Hexagonal AlAsSe2Te2 from first principles

This crystal was built from ScVSe2Te2 (P-6m2; itself made from MoSe2 by substitution) by replacing V by P, then replacing P by As, then replacing Sc by Al.

Method
Structure relaxed by PBE+D3(BJ) in the program VASP.

Computing times, on virtual CPUs of a shared server
Method | k-points | One run
PBE+D3(BJ) (VASP) | 12×12×3 | 3.2 min on 1 CPU
r2SCAN (VASP) | 12×12×3 | 13 min on 1 CPU
One run is the wall time to compute the 6-atom cell from scratch, at fixed geometry with those k-points, plus any analysis of its bands, orbitals and charges, which differs between methods.

A machine-learned potential finds that this structure, once disturbed, distorts and gains at least 95 meV per atom. The density of states is a broadened average over interpolated bands, and can be 20% or more from the value at the Fermi level itself. In a related crystal, the density of states at E_F still moved on a denser k-mesh.

Structure
data_AlAsSe2Te2
_symmetry_space_group_name_H-M 'P-6m2'
_symmetry_Int_Tables_number 187
_cell_length_a 3.644
_cell_length_b 3.644
_cell_length_c 12.227
_cell_angle_alpha 90
_cell_angle_beta 90
_cell_angle_gamma 120
loop_
_atom_site_label
_atom_site_fract_x
_atom_site_fract_y
_atom_site_fract_z
Al1 0.6667 0.3333 0.5
As1 0.3333 0.6667 0
Se1 0.3333 0.6667 0.3761
Te1 0.6667 0.3333 0.1602

Properties
Property | PBE+D3(BJ)
Formation energy (eV/atom) | −0.132
Volume per atom (Å³) | 23.43
Density of states at E_F (states/eV per atom) | 0.59

It has no band gap in PBE+D3(BJ), and the states at the Fermi level are mainly Te p and Se p.